Relaxed structures: B2NP

One point defect at a time was put into B2NP: N vacancy; B-on-N antisite; B interstitial. The perfect cell has 28 atoms. Its lattice was held, and the atoms relaxed.

A neutral N vacancy in B2NP (R3m), 28-atom cell, relaxed in PBEsol (GPAW):
{"group": "R3", "cell": {"a": 7.655, "c": 14.418}, "sites": [["B", "3a", 0, 0, 0.0133], ["B", "3a", 0, 0, 0.6606], ["B", "9b", 0.0462, 0.2328, 0.3248], ["B", "9b", 0.0558, 0.2425, 0.7997], ["B", "9b", 0.1345, 0.7185, 0.6602], ["B", "9b", 0.1443, 0.7209, 0.1316], ["N", "9b", 0.0448, 0.2309, 0.6922], ["N", "9b", 0.1442, 0.7083, 0.0246], ["P", "3a", 0, 0, 0.5238], ["P", "9b", 0.0404, 0.2095, 0.1868], ["P", "9b", 0.1449, 0.7236, 0.524]]}

A neutral B-on-N antisite in B2NP (R3m), 28-atom cell, relaxed in PBEsol (GPAW):
{"group": "R3", "cell": {"a": 7.655, "c": 14.418}, "sites": [["B", "3a", 0, 0, 0.0156], ["B", "3a", 0, 0, 0.1311], ["B", "3a", 0, 0, 0.6568], ["B", "9b", 0.0474, 0.2362, 0.7957], ["B", "9b", 0.0498, 0.2394, 0.3206], ["B", "9b", 0.1346, 0.7172, 0.654], ["B", "9b", 0.1434, 0.7134, 0.1248], ["N", "9b", 0.0426, 0.2292, 0.6888], ["N", "9b", 0.1447, 0.7087, 0.019], ["P", "3a", 0, 0, 0.5194], ["P", "9b", 0.049, 0.2401, 0.1855], ["P", "9b", 0.1392, 0.7156, 0.5207]]}

A neutral B interstitial in B2NP (R3m), 28-atom cell, relaxed in PBEsol (GPAW):
29
Lattice="-4.3398 0.8352 4.8061 2.8932 3.3408 4.8061 -1.4466 4.176 -4.8061" pbc="T T T"
B -1.48 4.187 -4.58
N -1.515 4.254 -3.028
P -0.03 3.33 -0.603
P -2.834 3.354 -0.588
P -1.456 5.832 -0.572
B -1.464 2.458 0.249
B -2.86 5.005 0.301
B -0.021 4.957 0.277
N -4.348 3.177 1.552
N 1.282 2.344 1.775
N -1.443 2.43 1.814
N -0.04 4.9 1.832
N -2.839 5.102 1.847
N -1.33 7.333 1.856
B -0.077 1.621 2.245
B -4.377 4.42 2.229
B -2.758 1.37 2.329
B 1.276 3.862 2.303
B -1.444 4.176 2.345
B -2.847 6.602 2.292
B 0.043 6.601 2.28
P -2.858 1.596 4.237
P 1.383 4.123 4.226
P -2.971 6.695 4.214
P -1.456 4.198 4.388
B -2.945 3.281 5.029
B -1.457 6 4.98
B 0.003 3.28 5.128
B -1.464 5.209 6.823
